Computed properties of In2Al2AsSb3 (Pmm2)

In2Al2AsSb3 was built from In2Al2PSb3 (Pmm2; itself made from In4PAs3 by substitution) by replacing P by As.

How was it computed?
Structure relaxed by PBE in the program VASP. Relaxed separately: the machine-learned potential SevenNet-l3i5.

Computing times, on virtual CPUs of a shared server
Method | k-points | One run
PBE (VASP) | 9×5×6 | 3.7 min on 2 CPUs
SevenNet-l3i5 | n/a | under 1 s on 1 CPU
One run is the wall time to compute the 8-atom cell from scratch, at fixed geometry with those k-points, plus any analysis of its bands, orbitals and charges, which differs between methods.

Where are the atoms?
data_In2Al2AsSb3
_symmetry_space_group_name_H-M 'Pmm2'
_symmetry_Int_Tables_number 25
_cell_length_a 4.445
_cell_length_b 8.943
_cell_length_c 6.312
_cell_angle_alpha 90
_cell_angle_beta 90
_cell_angle_gamma 90
loop_
_atom_site_label
_atom_site_fract_x
_atom_site_fract_y
_atom_site_fract_z
Al1 0.5 0 0.4926
Al2 0.5 0.5 0.5237
As1 0 0.5 0.7299
In1 0 0.263 0.9909
Sb1 0.5 0.2572 0.2689
Sb2 0 0 0.7343

In has 1 As at 2.68 and 3 Sb at 2.83 to 2.86 Å.

What does the calculation predict?
Method | Band gap (eV) | Formation energy (eV/atom) | Volume per atom (Å³) | Bulk modulus (GPa)
PBE | 0.10 | −0.174 | 31.36 | n/a
SevenNet-l3i5 | n/a | −0.187 | 31.36 | 45

The PBE gap is so narrow that the bands may be crossed or inverted.

What is known of its stability?
At 0 K, SevenNet-l3i5 finds no imaginary vibration in a supercell of 32 atoms.